Computed properties of HfPtS4 (P-4m2)

HfPtS4 was derived from HfTiS4 (P-4m2; itself made from HfO2 by substitution) by replacing Ti by V, then replacing V by Pt.

Method
We optimised the atoms and lattice with plane-wave PBEsol in GPAW, keeping the symmetry. For comparison we relaxed it with the machine-learned potential SevenNet-0.

Computing times, on virtual CPUs of a shared server
Method | k-points | One run
PBEsol (GPAW) | 9×9×6 | 3.9 min on 2 CPUs
TPSS (VASP) | 9×9×6 | not given
SevenNet-0 | n/a | under 1 s on 1 CPU
One run is the wall time to compute the 6-atom cell from scratch, at fixed geometry with those k-points, plus any analysis of its bands, orbitals and charges, which differs between methods.

A machine-learned potential finds that this structure, once disturbed, distorts and gains at least 205 meV per atom. The density of states is a broadened average over interpolated bands, and can be 20% or more from the value at the Fermi level itself. The formation energy's elemental references include the S8 molecule.

Properties
Property | PBEsol | SevenNet-0
Formation energy (eV/atom) | −0.562 | −0.616
Volume per atom (Å³) | 18.08 | 19.20
Density of states at E_F (states/eV per atom) | 0.51 | n/a

It has no band gap in PBEsol, and the states at the Fermi level are mainly S p and Pt d.

Stability
At 0 K, SevenNet-0 finds it unstable, with imaginary vibration at the zone centre (down to 50i cm⁻¹).

Structure
The crystal is tetragonal (P-4m2). Its primitive cell in POSCAR format:
HfPtS4
1.0
4.2265 0 0
0 4.2265 0
0 0 6.0741
S Pt Hf
4 1 1
Direct
0 0.5 0.7254
0.5 0 0.7654
0.5 0 0.2746
0 0.5 0.2346
0.5 0.5 0.5
0 0 0